Relaxed structures: Zr2CuGe4

The amount of Al in Zr2CuGe4 was varied, by putting it in place of one Ge atom (site 2 of 4) in cells of 28 and 14 atoms. In each cell the atoms and the lattice relaxed.

Zr2CuGe4 (Cmcm), relaxed in r2SCAN:
{"group": "Cmcm", "cell": {"a": 3.793, "b": 33.681, "c": 3.775}, "sites": [["Cu", "4c", 0, 0.2501, 0.25], ["Ge", "4c", 0, 0.1135, 0.25], ["Ge", "4c", 0, 0.2035, 0.75], ["Ge", "4c", 0, 0.3867, 0.25], ["Ge", "4c", 0, 0.4738, 0.75], ["Zr", "4c", 0, 0.048, 0.75], ["Zr", "4c", 0, 0.322, 0.75]]}

Zr2CuGe4 (Cmcm), relaxed in r2SCAN+D3(BJ)+SOC:
{"group": "Cmcm", "cell": {"a": 3.773, "b": 33.439, "c": 3.756}, "sites": [["Cu", "4c", 0, 0.2501, 0.75], ["Ge", "4c", 0, 0.1135, 0.75], ["Ge", "4c", 0, 0.2033, 0.25], ["Ge", "4c", 0, 0.3867, 0.75], ["Ge", "4c", 0, 0.4737, 0.25], ["Zr", "4c", 0, 0.0478, 0.25], ["Zr", "4c", 0, 0.322, 0.25]]}

Zr2CuGe4 (Cmcm), relaxed in HSE06:
{"group": "Cmcm", "cell": {"a": 3.79, "b": 33.515, "c": 3.774}, "sites": [["Cu", "4c", 0, 0.2501, 0.25], ["Ge", "4c", 0, 0.1131, 0.25], ["Ge", "4c", 0, 0.2024, 0.75], ["Ge", "4c", 0, 0.3872, 0.25], ["Ge", "4c", 0, 0.4733, 0.75], ["Zr", "4c", 0, 0.0474, 0.75], ["Zr", "4c", 0, 0.3225, 0.75]]}

Zr2CuGe4 (Cmcm), relaxed in HISS:
{"group": "Cmcm", "cell": {"a": 3.777, "b": 33.508, "c": 3.755}, "sites": [["Cu", "4c", 0, 0.2501, 0.25], ["Ge", "4c", 0, 0.1132, 0.25], ["Ge", "4c", 0, 0.2026, 0.75], ["Ge", "4c", 0, 0.3871, 0.25], ["Ge", "4c", 0, 0.4738, 0.75], ["Zr", "4c", 0, 0.0476, 0.75], ["Zr", "4c", 0, 0.3224, 0.75]]}

Al substituting for Ge (site 2 of 4) in Zr2CuGe4 (Cmcm), 6.25% Al, relaxed in r2SCAN:
28
Lattice="-3.8066 -0.0004 -3.7977 3.8066 0.0004 -3.7977 -1.905 -16.6766 0" pbc="T T T"
Zr -1.883 -15.097 -6.646
Ge -1.904 -9.889 -6.646
Ge -0.006 -3.759 -6.646
Ge -3.809 -15.882 -4.785
Ge -0.002 -15.882 -4.71
Ge -1.906 -12.901 -4.744
Zr -3.807 -10.735 -4.747
Zr -0.001 -10.734 -4.748
Cu -1.904 -8.326 -4.747
Cu 1.903 -8.326 -4.747
Ge -0.001 -6.763 -4.747
Ge -1.904 -3.75 -4.749
Ge 1.903 -3.75 -4.745
Zr 0.001 -1.57 -4.748
Zr -1.929 -15.099 -2.848
Ge -3.805 -12.909 -2.848
Ge -0.004 -12.907 -2.848
Ge -1.905 -9.886 -2.848
Cu -3.807 -8.328 -2.848
Cu -0.001 -8.328 -2.848
Zr -1.905 -5.94 -2.848
Zr 1.903 -5.917 -2.848
Ge 0.008 -3.759 -2.848
Ge -1.903 -0.862 -2.848
Al 1.903 -0.939 -2.848
Ge -1.906 -12.901 -0.953
Ge -0.001 -6.763 -0.949
Zr 0.001 -1.57 -0.949

Al substituting for Ge (site 2 of 4) in Zr2CuGe4 (Cmcm), 6.25% Al, relaxed in PBEsol:
28
Lattice="-3.788 -0.0005 -3.7841 3.788 0.0005 -3.7841 -1.896 -16.3926 0" pbc="T T T"
Zr -1.874 -14.86 -6.622
Ge -1.895 -9.752 -6.622
Ge -0.007 -3.684 -6.622
Ge -3.791 -15.581 -4.769
Ge -0.003 -15.581 -4.692
Ge -1.896 -12.69 -4.728
Zr -3.788 -10.546 -4.73
Zr 0 -10.546 -4.731
Cu -1.895 -8.185 -4.73
Cu 1.893 -8.184 -4.73
Ge -0.001 -6.618 -4.73
Ge -1.894 -3.682 -4.731
Ge 1.894 -3.682 -4.729
Zr 0.001 -1.521 -4.73
Zr -1.921 -14.861 -2.838
Ge -3.787 -12.692 -2.838
Ge -0.004 -12.691 -2.838
Ge -1.895 -9.75 -2.838
Cu -3.789 -8.186 -2.838
Cu -0.001 -8.186 -2.838
Zr -1.896 -5.84 -2.838
Zr 1.893 -5.822 -2.838
Ge 0.008 -3.684 -2.838
Al 1.895 -0.962 -2.838
Ge -1.894 -0.881 -2.838
Ge -1.896 -12.69 -0.949
Ge -0.001 -6.618 -0.946
Zr 0.001 -1.521 -0.946

Al substituting for Ge (site 2 of 4) in Zr2CuGe4 (Cmcm), 6.25% Al, relaxed in HSE06:
28
Lattice="-3.8059 -0.0002 -3.7942 3.8059 0.0002 -3.7942 -1.9039 -16.6024 0" pbc="T T T"
Zr -1.881 -15.045 -6.64
Ge -1.903 -9.884 -6.64
Cu 0 -8.291 -6.64
Ge -0.006 -3.726 -6.64
Ge -3.808 -15.801 -4.783
Ge -0.002 -15.801 -4.703
Ge -1.905 -12.859 -4.739
Zr -3.806 -10.702 -4.742
Zr 0 -10.702 -4.744
Cu -1.903 -8.287 -4.743
Cu 1.903 -8.287 -4.743
Ge 0 -6.693 -4.743
Ge -1.903 -3.718 -4.744
Ge 1.903 -3.718 -4.742
Zr 0.001 -1.545 -4.74
Zr -1.929 -15.047 -2.846
Ge -3.803 -12.867 -2.846
Ge -0.004 -12.863 -2.846
Ge -1.904 -9.881 -2.846
Cu -0.001 -8.29 -2.846
Zr -1.904 -5.897 -2.846
Zr 1.903 -5.874 -2.846
Ge 0.008 -3.727 -2.846
Al 1.906 -0.961 -2.846
Ge -1.904 -0.871 -2.846
Ge -1.905 -12.859 -0.953
Zr 0.001 -1.545 -0.951
Ge 0 -6.693 -0.948

Al substituting for Ge (site 2 of 4) in Zr2CuGe4 (Cmcm), 12.5% Al, relaxed in r2SCAN:
14
Lattice="0 0 -3.8185 -3.8081 0 0 -1.9041 16.599 0" pbc="T T T"
Zr -3.808 1.559 -2.864
Ge -1.904 3.744 -2.864
Ge -3.808 6.762 -2.864
Cu -1.904 8.317 -2.864
Zr -3.808 10.707 -2.864
Ge -1.904 12.892 -2.864
Al -3.808 15.695 -2.864
Ge -1.904 0.734 -0.955
Ge -3.808 3.74 -0.955
Zr -1.904 5.921 -0.955
Cu -3.808 8.317 -0.955
Ge -1.904 9.871 -0.955
Ge -3.808 12.887 -0.955
Zr -1.904 15.046 -0.955

Al substituting for Ge (site 2 of 4) in Zr2CuGe4 (Cmcm), 12.5% Al, relaxed in PBEsol:
14
Lattice="0 0 -3.8006 -3.7902 0 0 -1.8951 16.3425 0" pbc="T T T"
Zr -3.79 1.523 -2.85
Ge -1.895 3.684 -2.85
Ge -3.79 6.627 -2.85
Cu -1.895 8.189 -2.85
Zr -3.79 10.536 -2.85
Ge -1.895 12.699 -2.85
Al -3.79 15.419 -2.85
Ge -1.895 0.749 -0.95
Ge -3.79 3.678 -0.95
Zr -1.895 5.836 -0.95
Cu -3.79 8.189 -0.95
Ge -1.895 9.749 -0.95
Ge -3.79 12.691 -0.95
Zr -1.895 14.829 -0.95

Al substituting for Ge (site 2 of 4) in Zr2CuGe4 (Cmcm), 12.5% Al, relaxed in r2SCAN+D3(BJ)+SOC:
14
Lattice="0 0 -3.7986 -3.7888 0 0 -1.8944 16.4799 0" pbc="T T T"
Zr -3.789 1.544 -2.849
Ge -1.894 3.717 -2.849
Ge -3.789 6.706 -2.849
Cu -1.894 8.258 -2.849
Zr -3.789 10.63 -2.849
Ge -1.894 12.802 -2.849
Al -3.789 15.573 -2.849
Ge -1.894 0.731 -0.95
Ge -3.789 3.712 -0.95
Zr -1.894 5.88 -0.95
Cu -3.789 8.259 -0.95
Ge -1.894 9.809 -0.95
Ge -3.789 12.796 -0.95
Zr -1.894 14.943 -0.95

Al substituting for Ge (site 2 of 4) in Zr2CuGe4 (Cmcm), 12.5% Al, relaxed in HSE06:
14
Lattice="0 0 -3.8145 -3.8079 0 0 -1.9039 16.5311 0" pbc="T T T"
Zr -3.808 1.541 -2.861
Ge -1.904 3.716 -2.861
Ge -3.808 6.695 -2.861
Cu -1.904 8.283 -2.861
Zr -3.808 10.68 -2.861
Ge -1.904 12.855 -2.861
Al -3.808 15.611 -2.861
Ge -1.904 0.739 -0.954
Ge -3.808 3.71 -0.954
Zr -1.904 5.883 -0.954
Cu -3.808 8.285 -0.954
Ge -1.904 9.87 -0.954
Ge -3.808 12.848 -0.954
Zr -1.904 15.001 -0.954

Al substituting for Ge (site 2 of 4) in Zr2CuGe4 (Cmcm), 12.5% Al, relaxed in HISS:
14
Lattice="0 0 -3.801 -3.7937 0 0 -1.8968 16.5107 0" pbc="T T T"
Zr -3.794 1.54 -2.851
Ge -1.897 3.714 -2.851
Ge -3.794 6.696 -2.851
Cu -1.897 8.274 -2.851
Zr -3.794 10.665 -2.851
Ge -1.897 12.838 -2.851
Al -3.794 15.598 -2.851
Ge -1.897 0.728 -0.95
Ge -3.794 3.706 -0.95
Zr -1.897 5.879 -0.95
Cu -3.794 8.275 -0.95
Ge -1.897 9.85 -0.95
Ge -3.794 12.832 -0.95
Zr -1.897 14.98 -0.95
